Pt4GeSi (Pmmn)

Pt4GeSi was built from Ni4GeSi (Pmmn; itself made from Ni2Si by substitution) by replacing Ni by Pt.

Method
PBE: plane-wave DFT (VASP), gave the structure
MACE-MPA-0: machine-learned potential, relaxed for itself

Computing times, on virtual CPUs of a shared server
Method | k-points | One run
PBE (VASP) | 8×6×4 | 3.1 min on 2 CPUs
r2SCAN (VASP) | 8×6×4 | 3.2 min on 12 CPUs
MACE-MPA-0 | n/a | under 1 s on 1 CPU
One run is the wall time to compute the 12-atom cell from scratch, at fixed geometry with those k-points, plus any analysis of its bands, orbitals and charges, which differs between methods.

The cell's proportions changed by 24% as it relaxed. A machine-learned potential finds that this structure, once disturbed, distorts and gains at least 124 meV per atom. The density of states is a broadened average over interpolated bands, and can be 20% or more from the value at the Fermi level itself.

Structure
The crystal is orthorhombic (Pmmn). Its primitive cell in POSCAR format:
Pt4GeSi
1.0
0 0 4.3373
6.2785 0 0
0 6.918 0
Si Pt Ge
2 8 2
Direct
0.5 0.5 0.0514
0 0 0.9486
0.5 0.5 0.3886
0 0 0.6114
0.5 0.2554 0.7559
0.5 0.7446 0.7559
0 0.5 0.9093
0.5 0 0.0907
0 0.2446 0.2441
0 0.7554 0.2441
0 0.5 0.5591
0.5 0 0.4409

Properties
Property | Method and value
Formation energy (eV/atom) | PBE gives −0.332, MACE-MPA-0 gives −0.371
Volume per atom (Å³) | PBE gives 15.70, MACE-MPA-0 gives 15.37
Density of states within 0.4 eV of E_F (states/eV per atom) | PBE gives 0.41

It has no band gap in PBE, and the states at the Fermi level are mainly Pt d.

Stability
At 0 K, MACE-MPA-0 finds it unstable, with imaginary vibration at the zone centre (down to 130i cm⁻¹).